Relaxed structures: Fe2Sn

In Fe2Sn, every Sn atom was replaced by Ga or Tl. Each began in the structure of Fe2Sn, and the atoms and the lattice relaxed within its symmetry.

Fe2Ga (Cmmm), spin-polarized, unstable to distortion according to a learned potential, relaxed in PBEsol (GPAW) (doubtful):
{"group": "Cmmm", "cell": {"a": 4.071, "b": 7.044, "c": 2.523}, "sites": [["Fe", "4j", 0, 0.3328, 0.5], ["Ga", "2a", 0, 0, 0]]}

Fe2Ga (Cmmm), held on the lattice of Fe2Sn, spin-polarized, relaxed in PBEsol (GPAW):
{"group": "Cmmm", "cell": {"a": 4.036, "b": 7.113, "c": 2.931}, "sites": [["Fe", "4j", 0, 0.3343, 0.5], ["Ga", "2a", 0, 0, 0]]}
